Relaxed structures: Ag2CO3

In Ag2CO3, one C atom in 6 was replaced by Co or Ni. All runs used one cell of 36 atoms, in which the atoms and the lattice relaxed.

Co substituting for C in Ag2CO3 (P21/m), 1 in 6, spin-polarized, relaxed in r2SCAN:
36
Lattice="-3.4979 0 4.951 6.2006 0 4.7386 0 9.8509 0" pbc="T T T"
Ag 0.638 5.562 0.928
Ag 0.638 9.215 0.928
C 0.434 2.463 1.306
O 0.701 1.359 1.894
O 0.701 3.566 1.894
O 2.157 5.872 2.556
O 2.157 8.904 2.556
O -1.097 6.275 2.979
O -1.097 8.501 2.979
Co 2.477 7.388 3.391
C -0.802 7.388 3.549
Ag 2.301 0.74 3.822
Ag 2.301 4.186 3.822
Ag -0.877 0.649 3.926
Ag -0.877 4.276 3.926
O -0.196 7.388 4.691
O 6.096 2.463 4.862
O -0.261 2.463 5.048
O 2.911 2.463 5.043
O 3.21 7.388 5.007
Ag 3.608 5.529 5.869
Ag 0.513 5.632 5.866
Ag 0.513 9.144 5.866
Ag 3.608 9.247 5.869
C 0.317 2.463 6.212
C 3.488 2.463 6.206
O 0.6 1.354 6.788
O 3.774 1.357 6.789
O 0.6 3.571 6.788
O 3.774 3.568 6.789
O 1.871 6.279 7.82
O 1.871 8.497 7.82
C 2.175 7.388 8.39
Ag 1.916 0.671 8.723
Ag 1.916 4.255 8.723
O 2.792 7.388 9.526

Co substituting for C in Ag2CO3 (P21/m), 1 in 6, spin-polarized, relaxed in PBEsol:
36
Lattice="-3.5216 0 5.0123 6.0745 0 4.6784 0 9.7533 0" pbc="T T T"
Ag 0.638 5.494 0.915
Ag 0.638 9.136 0.915
C 0.358 2.438 1.303
O 0.632 1.332 1.893
O 0.632 3.544 1.893
O 2.138 5.807 2.531
O 2.138 8.823 2.531
O -1.068 6.201 3.017
O -1.068 8.429 3.017
Co 2.448 7.315 3.362
C -0.786 7.315 3.598
Ag 2.176 0.712 3.834
Ag 2.176 4.165 3.834
Ag -0.949 0.637 3.966
Ag -0.949 4.24 3.966
O 5.877 2.438 4.803
O -3.362 7.315 4.843
O -0.203 7.315 4.759
O 3.294 7.315 4.91
O 2.721 2.438 5.031
O -0.41 2.438 5.073
Ag 3.527 5.479 5.829
Ag 3.527 9.151 5.829
Ag 0.438 5.554 5.884
Ag 0.438 9.076 5.884
C 0.193 2.438 6.232
C 3.323 2.438 6.189
O 0.485 1.328 6.808
O 3.617 1.329 6.769
O 0.485 3.548 6.808
O 3.617 3.548 6.769
O 1.83 6.202 7.787
O 1.83 8.428 7.787
C 2.114 7.315 8.368
Ag 1.729 0.643 8.749
Ag 1.729 4.234 8.749

Ni substituting for C in Ag2CO3 (P21/m), 1 in 6, spin-polarized, relaxed in r2SCAN:
36
Lattice="-3.4516 0 4.9358 6.1759 0 4.7644 0 9.8537 0" pbc="T T T"
O -0.064 2.467 0.105
Ag 0.649 5.536 0.921
Ag 0.649 9.251 0.921
C 0.457 2.467 1.293
O 0.719 1.366 1.886
O 0.719 3.567 1.886
O 2.144 5.904 2.543
O 2.144 8.883 2.543
O -1.177 6.28 3.018
O -1.177 8.507 3.018
C -0.736 7.394 3.443
Ni 2.081 7.394 3.563
Ag 2.31 0.726 3.809
Ag 2.31 4.208 3.809
Ag -0.771 0.634 3.945
Ag -0.771 4.299 3.945
O 0.235 7.394 4.349
O -3.39 7.394 4.861
O -0.224 2.467 5.044
O 2.921 2.467 5.03
O 3.074 7.394 5.087
Ag 3.549 5.536 5.882
Ag 3.549 9.251 5.882
Ag 0.511 5.747 5.979
Ag 0.511 9.04 5.979
C 0.337 2.467 6.224
C 3.494 2.467 6.198
O 0.604 1.356 6.798
O 3.78 1.361 6.781
O 0.604 3.578 6.798
O 3.78 3.573 6.781
O 1.84 6.288 7.931
O 1.84 8.499 7.931
C 2.146 7.394 8.496
Ag 1.936 0.693 8.729
Ag 1.936 4.241 8.729

Ni substituting for C in Ag2CO3 (P21/m), 1 in 6, spin-polarized, relaxed in PBEsol:
36
Lattice="-3.4993 0 4.9977 6.0807 0 4.698 0 9.7237 0" pbc="T T T"
Ag 0.693 5.474 0.895
Ag 0.693 9.118 0.895
C 0.343 2.434 1.297
O 0.61 1.329 1.89
O 0.61 3.539 1.89
O 2.081 5.84 2.589
O 2.081 8.752 2.589
O -1.134 6.18 3.019
O -1.134 8.412 3.019
C -0.718 7.296 3.473
Ni 2.093 7.296 3.697
Ag 2.196 0.688 3.836
Ag 2.196 4.18 3.836
Ag -0.819 0.616 3.985
Ag -0.819 4.252 3.985
O 0.207 7.296 4.434
O 5.88 2.434 4.81
O -3.3 7.296 4.822
O 3.425 7.296 4.889
O 2.696 2.434 5.015
O -0.41 2.434 5.091
Ag 3.529 5.469 5.827
Ag 3.529 9.123 5.827
Ag 0.321 5.679 6.041
Ag 0.321 8.913 6.041
C 3.301 2.434 6.175
C 0.175 2.434 6.267
O 0.449 1.321 6.84
O 3.596 1.326 6.756
O 0.449 3.547 6.84
O 3.596 3.542 6.756
O 1.843 6.186 7.81
O 1.843 8.406 7.81
C 2.135 7.296 8.391
Ag 1.781 0.646 8.743
Ag 1.781 4.222 8.743
